Relaxed structures: Be2YNbSi2

One point defect at a time was put into strained Be2YNbSi2: Be-on-Si antisite; Si-on-Nb antisite; B interstitial. The perfect cell has 24 atoms. Its lattice was held, and the atoms relaxed.

Be2YNbSi2 (P-3m1), under +2% of biaxial strain in the (0001) plane (on the ordered crystal's own axes), relaxed in PBEsol (GPAW):
{"group": "P-3m1", "cell": {"a": 3.797, "c": 7.215}, "sites": [["Be", "2d", "1/3", "2/3", 0.7836], ["Nb", "1a", 0, 0, 0], ["Si", "2d", "1/3", "2/3", 0.2319], ["Y", "1b", 0, 0, 0.5]]}

A neutral Be-on-Si antisite in Be2YNbSi2 (P-3m1), under +2% of biaxial strain in the (0001) plane (on the ordered crystal's own axes), 24-atom cell, relaxed in PBEsol (GPAW):
{"group": "P3m1", "cell": {"a": 7.595, "c": 7.215}, "sites": [["Be", "1b", "1/3", "2/3", 0.2057], ["Be", "1b", "1/3", "2/3", 0.7922], ["Be", "1c", "2/3", "1/3", 0.2183], ["Be", "3d", 0.171, 0.3419, 0.2125], ["Be", "3d", 0.3329, 0.1664, 0.7864], ["Nb", "1a", 0, 0, 0.0013], ["Nb", "3d", 0.5017, 0.0033, 0.0017], ["Si", "1c", "2/3", "1/3", 0.7682], ["Si", "3d", 0.1669, 0.3338, 0.7705], ["Si", "3d", 0.3319, 0.166, 0.2325], ["Y", "1a", 0, 0, 0.5017], ["Y", "3d", 0.0011, 0.5005, 0.5005]]}

A neutral Si-on-Nb antisite in Be2YNbSi2 (P-3m1), under +2% of biaxial strain in the (0001) plane (on the ordered crystal's own axes), 24-atom cell, relaxed in PBEsol (GPAW):
{"group": "P-3m1", "cell": {"a": 7.595, "c": 7.215}, "sites": [["Be", "2d", "1/3", "2/3", 0.7819], ["Be", "6i", 0.1672, 0.3344, 0.2094], ["Nb", "3e", 0, 0.5, 0], ["Si", "1a", 0, 0, 0], ["Si", "2d", "1/3", "2/3", 0.231], ["Si", "6i", 0.1677, 0.3354, 0.7743], ["Y", "1b", 0, 0, 0.5], ["Y", "3f", 0, 0.5, 0.5]]}

A neutral B interstitial in Be2YNbSi2 (P-3m1), under +2% of biaxial strain in the (0001) plane (on the ordered crystal's own axes), 24-atom cell, relaxed in PBEsol (GPAW):
25
Lattice="0 0 7.2149 -3.7974 6.5772 0 -3.7974 -6.5772 0" pbc="T T T"
Nb -5.424 -3.183 0.06
Nb -2.101 -3.172 0.071
Nb -3.752 -0.289 0.06
Nb -0.155 0.09 0.071
B -2.467 1.425 0.052
Be -3.724 2.15 1.398
Si -5.672 1.08 1.643
Si -3.771 4.372 1.643
Be -3.757 -4.383 1.741
Be -5.682 -1.104 1.681
Be -1.88 -1.132 1.741
Si -3.777 -2.204 1.893
Si -1.857 1.072 1.946
Y -7.526 -0.04 3.678
Y -3.83 0.023 3.688
Y -5.595 3.23 3.656
Y -1.935 3.305 3.688
Si -3.73 -4.377 5.506
Be -3.775 -2.206 5.547
Si -1.872 -1.158 5.506
Be -1.836 1.06 5.531
Si -5.698 -1.095 5.611
Be -5.679 1.088 5.819
Si -3.755 2.168 5.775
Be -3.782 4.374 5.819
